Relaxed structures: GaAl2Sb2As

In GaAl2Sb2As, one Al atom in 10 was replaced by Ge or Sn. All runs used one cell of 30 atoms, in which the atoms and the lattice relaxed.

GaAl2Sb2As (Cm), relaxed in PBE (VASP):
{"group": "Cm", "cell": {"a": 7.422, "b": 12.878, "c": 4.293, "beta": 125.35}, "sites": [["Al", "4b", 0.0112, 0.343, 0.0113], ["As", "2a", 0.2505, 0.5, 0.2504], ["Ga", "2a", 0.48, 0.5, 0.9796], ["Sb", "4b", 0.2486, 0.1657, 0.2487]]}

Ge substituting for Al in GaAl2Sb2As (Cm), 1 in 10, relaxed in r2SCAN (VASP):
30
Lattice="6.393 6.4093 3.0196 6.3942 -6.3966 2.9901 8.5249 -0.0147 -6.0099" pbc="T T T"
Al 10.681 -1.996 -2.942
Al 14.899 -1.999 -2.941
Al 10.65 2 -2.914
Al 14.911 2.002 -2.925
Sb 10.646 -4.296 -1.545
Sb 14.921 -4.299 -1.541
As 2.133 -0.011 -1.489
As 6.397 -0.041 -1.493
As 10.656 -0.01 -1.486
As 14.917 -0.005 -1.491
Sb 10.657 4.281 -1.506
Sb 14.932 4.273 -1.495
Ga 4.258 0.009 -0.138
Ga 8.53 0.001 -0.124
Ga 12.792 0.021 -0.145
Ga 17.064 -0.012 -0.141
Al 8.53 -4.4 0.079
Ge 12.783 -4.367 0.076
Al 8.541 4.392 0.091
Al 12.793 4.377 0.069
Sb 4.266 -2.116 1.465
Sb 8.513 -2.121 1.49
Sb 12.786 -2.055 1.51
Sb 4.25 2.114 1.495
Sb 8.518 2.112 1.495
Sb 12.799 2.113 1.5
Al 10.637 -2.004 3.081
Al 10.658 2.01 3.075
As 10.656 0.005 4.51
Ga 12.778 -0.006 5.876

Ge substituting for Al in GaAl2Sb2As (Cm), 1 in 10, relaxed in PBE (VASP):
30
Lattice="6.4705 6.4695 3.0537 6.4695 -6.4588 3.033 8.6188 -0.0091 -6.0699" pbc="T T T"
Al 10.799 -2.012 -2.973
Al 15.067 -2.014 -2.965
Al 15.081 2.028 -2.95
Al 10.775 2.028 -2.936
Sb 10.758 -4.325 -1.55
Sb 15.104 -4.325 -1.54
As 6.472 -0.027 -1.505
As 10.78 -0.006 -1.5
As 15.094 0 -1.502
Sb 10.78 4.32 -1.508
Sb 15.101 4.309 -1.496
Ga 4.301 0.012 -0.13
Ga 8.633 0.003 -0.112
Ga 12.942 0.023 -0.136
Ga 17.265 -0.015 -0.131
Al 8.621 -4.438 0.088
Ge 12.929 -4.403 0.074
Al 8.64 4.427 0.096
Al 12.939 4.424 0.077
Sb 4.317 -2.143 1.491
Sb 8.611 -2.149 1.521
Sb 12.938 -2.09 1.542
Sb 4.301 2.141 1.524
Sb 8.619 2.14 1.526
Sb 12.949 2.144 1.529
As 8.62 6.459 1.545
Al 10.76 -2.036 3.12
Al 10.785 2.032 3.111
As 10.788 0 4.556
Ga 12.927 -0.012 5.956

Sn substituting for Al in GaAl2Sb2As (Cm), 1 in 10, relaxed in r2SCAN (VASP):
30
Lattice="6.4755 6.3983 3.019 6.4757 -6.4009 3.0242 8.6168 0.0023 -6.0066" pbc="T T T"
Al 10.773 -1.969 -2.95
Al 15.081 -1.975 -2.948
Al 10.817 2.01 -2.905
Al 15.1 2.008 -2.913
Sb 10.654 -4.28 -1.578
Sb 15.217 -4.28 -1.568
As 2.164 -0.008 -1.475
As 10.789 0.003 -1.468
As 15.089 -0.001 -1.475
Sb 10.788 4.289 -1.496
Sb 15.091 4.286 -1.49
As 6.479 -0.106 -1.391
Ga 4.291 -0.004 -0.107
Ga 8.665 -0.016 -0.102
Ga 12.943 0.042 -0.147
Ga 17.244 -0.034 -0.15
Al 8.588 -4.406 0.109
Sn 12.933 -4.364 0.086
Al 8.666 4.387 0.108
Al 12.941 4.367 0.08
Sb 4.309 -2.131 1.504
Sb 8.638 -2.13 1.524
Sb 4.337 2.111 1.517
Sb 8.627 2.107 1.514
Sb 12.933 2.116 1.526
Sb 12.95 -1.973 1.609
Al 10.76 -2.013 3.134
Al 10.775 1.998 3.086
As 10.782 0.004 4.548
Ga 12.941 -0.041 5.869

Sn substituting for Al in GaAl2Sb2As (Cm), 1 in 10, relaxed in PBE (VASP):
30
Lattice="6.5224 6.4761 3.0637 6.5226 -6.479 3.0694 8.6731 0.0026 -6.0827" pbc="T T T"
Al 10.843 -1.996 -2.986
Al 15.185 -2.002 -2.981
Al 10.889 2.039 -2.94
Al 15.203 2.037 -2.944
Sb 10.724 -4.32 -1.594
Sb 15.328 -4.322 -1.584
As 2.178 -0.009 -1.506
As 10.864 0.003 -1.495
As 15.197 -0.001 -1.497
Sb 10.862 4.333 -1.507
Sb 15.195 4.331 -1.501
As 6.523 -0.111 -1.416
Ga 4.317 -0.01 -0.09
Ga 8.725 -0.013 -0.086
Ga 13.034 0.044 -0.13
Ga 17.365 -0.031 -0.126
Al 8.647 -4.455 0.115
Sn 13.023 -4.414 0.093
Al 8.726 4.436 0.112
Al 13.029 4.413 0.088
Sb 4.339 -2.169 1.531
Sb 4.369 2.143 1.544
Sb 8.688 2.142 1.542
Sb 8.701 -2.163 1.551
Sb 13.042 -2.003 1.641
Sb 13.026 2.15 1.558
Al 10.851 2.025 3.132
Al 10.835 -2.044 3.182
As 10.861 0.003 4.602
Ga 13.035 -0.039 5.967
